Relaxed structures: PdNiO2

Biaxial strain was applied to PdNiO2 in the (0001) plane. Positive strain is tensile. The atoms and the rest of the lattice relaxed, so that the only stress is the imposed one.

PdNiO2 (R-3m), relaxed in LDA (VASP):
{"group": "R-3m", "cell": {"a": 2.821, "c": 17.641}, "sites": [["Ni", "3a", 0, 0, 0], ["O", "6c", 0, 0, 0.3888], ["Pd", "3b", 0, 0, 0.5]]}

PdNiO2 (R-3m), relaxed in r2SCAN+SOC (our DFT code):
{"group": "R-3m", "cell": {"a": 2.859, "c": 17.912}, "sites": [["Ni", "3a", 0, 0, 0], ["O", "6c", 0, 0, 0.3882], ["Pd", "3b", 0, 0, 0.5]]}

PdNiO2 (R-3m), relaxed in r2SCAN-L (VASP):
{"group": "R-3m", "cell": {"a": 2.879, "c": 17.983}, "sites": [["Ni", "3a", 0, 0, 0], ["O", "6c", 0, 0, 0.3881], ["Pd", "3b", 0, 0, 0.5]]}

PdNiO2 (R-3m), relaxed in HSE06 (our DFT code):
{"group": "R-3m", "cell": {"a": 2.865, "c": 17.753}, "sites": [["Ni", "3a", 0, 0, 0], ["O", "6c", 0, 0, 0.3876], ["Pd", "3b", 0, 0, 0.5]]}

PdNiO2 (R-3m), relaxed in WC (SIESTA):
{"group": "R-3m", "cell": {"a": 2.853, "c": 17.866}, "sites": [["Ni", "3a", 0, 0, 0], ["O", "6c", 0, 0, 0.3888], ["Pd", "3b", 0, 0, 0.5]]}

PdNiO2 (R-3m), -1% biaxial strain in the (0001) plane, relaxed in r2SCAN (our DFT code):
{"group": "R-3m", "cell": {"a": 2.83, "c": 18.007}, "sites": [["Ni", "3a", 0, 0, 0], ["O", "6c", 0, 0, 0.3886], ["Pd", "3b", 0, 0, 0.5]]}

PdNiO2 (R-3m), -1% biaxial strain in the (0001) plane, relaxed in PBEsol (our DFT code):
{"group": "R-3m", "cell": {"a": 2.824, "c": 17.876}, "sites": [["Ni", "3a", 0, 0, 0], ["O", "6c", 0, 0, 0.389], ["Pd", "3b", 0, 0, 0.5]]}

PdNiO2 (R-3m), -1% biaxial strain in the (0001) plane, relaxed in LDA (VASP):
{"group": "R-3m", "cell": {"a": 2.793, "c": 17.745}, "sites": [["Ni", "3a", 0, 0, 0], ["O", "6c", 0, 0, 0.3893], ["Pd", "3b", 0, 0, 0.5]]}

PdNiO2 (R-3m), -1% biaxial strain in the (0001) plane, relaxed in r2SCAN+SOC (our DFT code):
{"group": "R-3m", "cell": {"a": 2.83, "c": 18.009}, "sites": [["Ni", "3a", 0, 0, 0], ["O", "6c", 0, 0, 0.3886], ["Pd", "3b", 0, 0, 0.5]]}

PdNiO2 (R-3m), -1% biaxial strain in the (0001) plane, relaxed in r2SCAN-L (VASP):
{"group": "R-3m", "cell": {"a": 2.851, "c": 18.085}, "sites": [["Ni", "3a", 0, 0, 0], ["O", "6c", 0, 0, 0.3886], ["Pd", "3b", 0, 0, 0.5]]}

PdNiO2 (R-3m), -1% biaxial strain in the (0001) plane, relaxed in HSE06 (our DFT code):
{"group": "R-3m", "cell": {"a": 2.836, "c": 17.848}, "sites": [["Ni", "3a", 0, 0, 0], ["O", "6c", 0, 0, 0.388], ["Pd", "3b", 0, 0, 0.5]]}

PdNiO2 (R-3m), -0.5% biaxial strain in the (0001) plane, relaxed in r2SCAN (our DFT code):
{"group": "R-3m", "cell": {"a": 2.844, "c": 17.958}, "sites": [["Ni", "3a", 0, 0, 0], ["O", "6c", 0, 0, 0.3884], ["Pd", "3b", 0, 0, 0.5]]}

PdNiO2 (R-3m), -0.5% biaxial strain in the (0001) plane, relaxed in PBEsol (our DFT code):
{"group": "R-3m", "cell": {"a": 2.838, "c": 17.824}, "sites": [["Ni", "3a", 0, 0, 0], ["O", "6c", 0, 0, 0.3888], ["Pd", "3b", 0, 0, 0.5]]}

PdNiO2 (R-3m), -0.5% biaxial strain in the (0001) plane, relaxed in LDA (VASP):
{"group": "R-3m", "cell": {"a": 2.807, "c": 17.693}, "sites": [["Ni", "3a", 0, 0, 0], ["O", "6c", 0, 0, 0.3891], ["Pd", "3b", 0, 0, 0.5]]}

PdNiO2 (R-3m), -0.5% biaxial strain in the (0001) plane, relaxed in r2SCAN+SOC (our DFT code):
{"group": "R-3m", "cell": {"a": 2.845, "c": 17.96}, "sites": [["Ni", "3a", 0, 0, 0], ["O", "6c", 0, 0, 0.3884], ["Pd", "3b", 0, 0, 0.5]]}

PdNiO2 (R-3m), -0.5% biaxial strain in the (0001) plane, relaxed in r2SCAN-L (VASP):
{"group": "R-3m", "cell": {"a": 2.865, "c": 18.034}, "sites": [["Ni", "3a", 0, 0, 0], ["O", "6c", 0, 0, 0.3884], ["Pd", "3b", 0, 0, 0.5]]}

PdNiO2 (R-3m), -0.5% biaxial strain in the (0001) plane, relaxed in HSE06 (our DFT code):
{"group": "R-3m", "cell": {"a": 2.851, "c": 17.8}, "sites": [["Ni", "3a", 0, 0, 0], ["O", "6c", 0, 0, 0.3878], ["Pd", "3b", 0, 0, 0.5]]}

PdNiO2 (R-3m), +0.5% biaxial strain in the (0001) plane, relaxed in r2SCAN (our DFT code):
{"group": "R-3m", "cell": {"a": 2.873, "c": 17.862}, "sites": [["Ni", "3a", 0, 0, 0], ["O", "6c", 0, 0, 0.388], ["Pd", "3b", 0, 0, 0.5]]}

PdNiO2 (R-3m), +0.5% biaxial strain in the (0001) plane, relaxed in PBEsol (our DFT code):
{"group": "R-3m", "cell": {"a": 2.866, "c": 17.721}, "sites": [["Ni", "3a", 0, 0, 0], ["O", "6c", 0, 0, 0.3883], ["Pd", "3b", 0, 0, 0.5]]}

PdNiO2 (R-3m), +0.5% biaxial strain in the (0001) plane, relaxed in LDA (VASP):
{"group": "R-3m", "cell": {"a": 2.835, "c": 17.588}, "sites": [["Ni", "3a", 0, 0, 0], ["O", "6c", 0, 0, 0.3886], ["Pd", "3b", 0, 0, 0.5]]}

PdNiO2 (R-3m), +0.5% biaxial strain in the (0001) plane, relaxed in r2SCAN+SOC (our DFT code):
{"group": "R-3m", "cell": {"a": 2.873, "c": 17.864}, "sites": [["Ni", "3a", 0, 0, 0], ["O", "6c", 0, 0, 0.388], ["Pd", "3b", 0, 0, 0.5]]}

PdNiO2 (R-3m), +0.5% biaxial strain in the (0001) plane, relaxed in r2SCAN-L (VASP):
{"group": "R-3m", "cell": {"a": 2.894, "c": 17.933}, "sites": [["Ni", "3a", 0, 0, 0], ["O", "6c", 0, 0, 0.3879], ["Pd", "3b", 0, 0, 0.5]]}

PdNiO2 (R-3m), +0.5% biaxial strain in the (0001) plane, relaxed in HSE06 (our DFT code):
{"group": "R-3m", "cell": {"a": 2.879, "c": 17.706}, "sites": [["Ni", "3a", 0, 0, 0], ["O", "6c", 0, 0, 0.3874], ["Pd", "3b", 0, 0, 0.5]]}

PdNiO2 (R-3m), +1% biaxial strain in the (0001) plane, relaxed in r2SCAN (our DFT code):
{"group": "R-3m", "cell": {"a": 2.887, "c": 17.814}, "sites": [["Ni", "3a", 0, 0, 0], ["O", "6c", 0, 0, 0.3878], ["Pd", "3b", 0, 0, 0.5]]}

PdNiO2 (R-3m), +1% biaxial strain in the (0001) plane, relaxed in PBEsol (our DFT code):
{"group": "R-3m", "cell": {"a": 2.881, "c": 17.67}, "sites": [["Ni", "3a", 0, 0, 0], ["O", "6c", 0, 0, 0.3881], ["Pd", "3b", 0, 0, 0.5]]}

PdNiO2 (R-3m), +1% biaxial strain in the (0001) plane, relaxed in LDA (VASP):
{"group": "R-3m", "cell": {"a": 2.849, "c": 17.537}, "sites": [["Ni", "3a", 0, 0, 0], ["O", "6c", 0, 0, 0.3883], ["Pd", "3b", 0, 0, 0.5]]}

PdNiO2 (R-3m), +1% biaxial strain in the (0001) plane, relaxed in r2SCAN+SOC (our DFT code):
{"group": "R-3m", "cell": {"a": 2.888, "c": 17.816}, "sites": [["Ni", "3a", 0, 0, 0], ["O", "6c", 0, 0, 0.3878], ["Pd", "3b", 0, 0, 0.5]]}

PdNiO2 (R-3m), +1% biaxial strain in the (0001) plane, relaxed in r2SCAN-L (VASP):
{"group": "R-3m", "cell": {"a": 2.908, "c": 17.883}, "sites": [["Ni", "3a", 0, 0, 0], ["O", "6c", 0, 0, 0.3877], ["Pd", "3b", 0, 0, 0.5]]}

PdNiO2 (R-3m), +1% biaxial strain in the (0001) plane, relaxed in HSE06 (our DFT code):
{"group": "R-3m", "cell": {"a": 2.894, "c": 17.659}, "sites": [["Ni", "3a", 0, 0, 0], ["O", "6c", 0, 0, 0.3872], ["Pd", "3b", 0, 0, 0.5]]}

PdNiO2 (R-3m), +1% biaxial strain in the (0001) plane, relaxed in WC (SIESTA):
{"group": "R-3m", "cell": {"a": 2.881, "c": 17.771}, "sites": [["Ni", "3a", 0, 0, 0], ["O", "6c", 0, 0, 0.3884], ["Pd", "3b", 0, 0, 0.5]]}

PdNiO2 (R-3m), +1% biaxial strain in the (0001) plane, other dimensions held, relaxed in r2SCAN (our DFT code):
{"group": "R-3m", "cell": {"a": 2.887, "c": 17.91}, "sites": [["Ni", "3a", 0, 0, 0], ["O", "6c", 0, 0, 0.3879], ["Pd", "3b", 0, 0, 0.5]]}

PdNiO2 (R-3m), +1% biaxial strain in the (0001) plane, other dimensions held, relaxed in PBEsol (our DFT code):
{"group": "R-3m", "cell": {"a": 2.881, "c": 17.773}, "sites": [["Ni", "3a", 0, 0, 0], ["O", "6c", 0, 0, 0.3882], ["Pd", "3b", 0, 0, 0.5]]}

PdNiO2 (R-3m), +1% biaxial strain in the (0001) plane, other dimensions held, relaxed in LDA (VASP):
{"group": "R-3m", "cell": {"a": 2.849, "c": 17.642}, "sites": [["Ni", "3a", 0, 0, 0], ["O", "6c", 0, 0, 0.3884], ["Pd", "3b", 0, 0, 0.5]]}

PdNiO2 (R-3m), +1% biaxial strain in the (0001) plane, other dimensions held, relaxed in r2SCAN+SOC (our DFT code):
{"group": "R-3m", "cell": {"a": 2.888, "c": 17.913}, "sites": [["Ni", "3a", 0, 0, 0], ["O", "6c", 0, 0, 0.3879], ["Pd", "3b", 0, 0, 0.5]]}

PdNiO2 (R-3m), +1% biaxial strain in the (0001) plane, other dimensions held, relaxed in r2SCAN-L (VASP):
{"group": "R-3m", "cell": {"a": 2.908, "c": 17.983}, "sites": [["Ni", "3a", 0, 0, 0], ["O", "6c", 0, 0, 0.3878], ["Pd", "3b", 0, 0, 0.5]]}

PdNiO2 (R-3m), +1% biaxial strain in the (0001) plane, other dimensions held, relaxed in HSE06 (our DFT code):
{"group": "R-3m", "cell": {"a": 2.894, "c": 17.753}, "sites": [["Ni", "3a", 0, 0, 0], ["O", "6c", 0, 0, 0.3873], ["Pd", "3b", 0, 0, 0.5]]}
